Computed properties of Zr3Pd2Al (P4/mmm)

The starting structure is a calculated one from the Alexandria database (agm005789786).

Method
Our DFT code relaxed the cell in PBEsol, with our DFT code's soft PAW datasets, plane waves to 420 eV, Gaussian smearing of 0.1 eV. That geometry also served for the hybrid HSE06 (our DFT code). A copy was also relaxed with the machine-learned potential PET-MAD-S 1.6.

Computing times, on virtual CPUs of a shared AMD EPYC server
Method | k-points | One run
PBEsol (our DFT code) | 13×13×3 | 27 s on 1 CPU
r2SCAN (VASP) | 13×13×3 | not given
v2-sregTM (VASP) | 13×13×3 | not given
HSE06 (our DFT code) | 12×12×3 | 49 s on 6 CPUs
PET-MAD-S 1.6 | n/a | under 1 s on 1 CPU
One run is the wall time to compute the 6-atom cell from scratch, at fixed geometry with those k-points, plus any analysis of its bands, orbitals and charges, which differs between methods.

HSE06 tends to make a metal's bands too wide and its moments too large, so a GGA is often nearer to measurement. The density of states is a broadened average over interpolated bands, and can be 20% or more from the value at the Fermi level itself.

Structure
The crystal is tetragonal (P4/mmm). Its primitive cell in fractional coordinates:
a, b, c = 2.994, 2.994, 12.017 Å; α, β, γ = 90°, 90°, 90°
Al 0.5 0.5 0.5
Zr 0 0 0
Zr 0 0 0.3279
Zr 0 0 0.6721
Pd 0.5 0.5 0.1635
Pd 0.5 0.5 0.8365

Properties
Property | PBEsol | HSE06 | PET-MAD-S 1.6
Formation energy (eV/atom) | −0.569 | n/a | −0.552
Volume per atom (Å³) | 17.95 | n/a | 18.61
Bulk modulus (GPa) | 133 | n/a | 115
Density of states at E_F (states/eV per atom) | 0.85 | 0.65 | n/a
Shear modulus (GPa) | 50 | n/a | 28
Debye temperature from elasticity (K) | 320 | n/a | 243
Highest phonon at Γ (cm⁻¹) | 297 | n/a | 311

It has no band gap in PBEsol, and the states at the Fermi level are mainly Zr d. It has none in HSE06 either. The force field EAM has no result, as it relaxes the parent to another structure.

Stability
At 0 K, PBEsol finds no imaginary vibration at the zone centre.